Trigonal Cd2Sn2ZnSe5 from first principles

The starting structure is that of CdSe (Fm-3m), with 2/5 of the Cd replaced by Sn and 1/5 of the Cd replaced by Zn in one ordered arrangement.

Method
We optimised the atoms and lattice with plane-wave r2SCAN in VASP, keeping the symmetry. For comparison we relaxed it with PBEsol (VASP) and the machine-learned potential PET-OMat-S.

Computing times, on virtual CPUs of a shared Intel Xeon server
Method | k-points | One run
r2SCAN (VASP) | 9×9×9 | 3.2 min on 12 CPUs
PBEsol (VASP) | 9×9×9 | 3.7 min on 4 CPUs
HSE06 (VASP) | 8×8×8 | 2.1 h on 16 CPUs
PET-OMat-S | n/a | under 1 s on 1 CPU
One run is the wall time to compute the 10-atom cell from scratch, at fixed geometry with those k-points, plus any analysis of its bands, orbitals and charges, which differs between methods. HSE06 (VASP) takes its exact exchange from every second k-point along each axis.

A machine-learned potential finds that this structure, once disturbed, distorts and gains at least 35 meV per atom. The density of states is a broadened average over interpolated bands, and can be 20% or more from the value at the Fermi level itself.

Structure
The crystal is trigonal (R3m). Its primitive cell in POSCAR format:
Cd2Sn2ZnSe5
1.0
2.0277 3.5122 0
-2.0277 3.5122 0
0 -2.3414 16.6622
Zn Se Cd Sn
1 5 2 2
Direct
0.1969 0.1969 0.5907
0.2983 0.2983 0.8949
0.8924 0.8924 0.6771
0.5023 0.5023 0.507
0.1026 0.1026 0.3079
0.7044 0.7044 0.1131
0.8022 0.8022 0.4066
0.4041 0.4041 0.2122
0.0016 0.0016 0.0049
0.5952 0.5952 0.7856

Properties
Property | r2SCAN | PBEsol | PET-OMat-S
Formation energy (eV/atom) | −0.514 | −0.443 | −0.437
Volume per atom (Å³) | 23.73 | 23.01 | 24.40
Density of states at E_F (states/eV per atom) | 0.07 | 0.11 | n/a

It has no band gap in r2SCAN, and the states at the Fermi level are mainly Se p and Sn s. It has none in HSE06 either.

Stability
At 0 K, PET-OMat-S finds it unstable, with imaginary vibration at the zone centre (down to 33i cm⁻¹).